Relaxed structures: CdS

In CdS, a fraction x of the S atoms was replaced by O. Every composition used one cell of 8 atoms with 4 of these sites, and the atoms and the lattice relaxed.

CdS (Cmc21), relaxed in LDA (Quantum ESPRESSO):
{"group": "Cmc2_1", "cell": {"a": 4.082, "b": 7.067, "c": 6.65}, "sites": [["Cd", "4a", 0, 0.3334, 0.5005], ["S", "4a", 0, 0.3332, 0.1245]]}

Cd4S3O (Cm), relaxed in LDA (Quantum ESPRESSO):
{"group": "Cm", "cell": {"a": 14.475, "b": 3.967, "c": 6.802, "beta": 118.02}, "sites": [["Cd", "2a", 0.0006, 0.5, 0.1765], ["Cd", "2a", 0.0159, 0, 0.6676], ["Cd", "2a", 0.2272, 0.5, 0.0347], ["Cd", "2a", 0.2535, 0, 0.6194], ["O", "2a", 0.1877, 0, 0.8526], ["S", "2a", 0.1926, 0.5, 0.3688], ["S", "2a", 0.4235, 0.5, 0.254], ["S", "2a", 0.4491, 0, 0.7764]]}

Cd2SO (Cm), relaxed in PBEsol (VASP):
{"group": "Cm", "cell": {"a": 13.774, "b": 3.936, "c": 6.605, "beta": 117.48}, "sites": [["Cd", "2a", 0.0331, 0.5, 0.8344], ["Cd", "2a", 0.2403, 0.5, 0.3883], ["Cd", "2a", 0.2616, 0, 0.9355], ["Cd", "2a", 0.4776, 0.5, 0.367], ["O", "2a", 0.0769, 0, 0.7453], ["O", "2a", 0.296, 0.5, 0.1227], ["S", "2a", 0.0387, 0.5, 0.224], ["S", "2a", 0.3258, 0, 0.6327]]}

Cd2SO (Cm), relaxed in LDA (Quantum ESPRESSO):
{"group": "Cm", "cell": {"a": 12.886, "b": 3.973, "c": 6.512, "beta": 117.07}, "sites": [["Cd", "2a", 0.0305, 0, 0.617], ["Cd", "2a", 0.2242, 0.5, 0.0644], ["Cd", "2a", 0.2664, 0, 0.6068], ["Cd", "2a", 0.4412, 0, 0.139], ["O", "2a", 0.2235, 0, 0.9023], ["O", "2a", 0.418, 0.5, 0.2495], ["S", "2a", 0.1656, 0.5, 0.3871], ["S", "2a", 0.4807, 0, 0.7839]]}

CdO (Cmc21), relaxed in PBEsol (VASP):
{"group": "Cmc2_1", "cell": {"a": 3.64, "b": 6.298, "c": 5.686}, "sites": [["Cd", "4a", 0, 0.3333, 0.5073], ["O", "4a", 0, 0.3332, 0.1177]]}

CdO (Cmc21), relaxed in LDA (Quantum ESPRESSO):
{"group": "Cmc2_1", "cell": {"a": 3.599, "b": 6.226, "c": 5.576}, "sites": [["Cd", "4a", 0, 0.3333, 0.5088], ["O", "4a", 0, 0.3331, 0.1162]]}
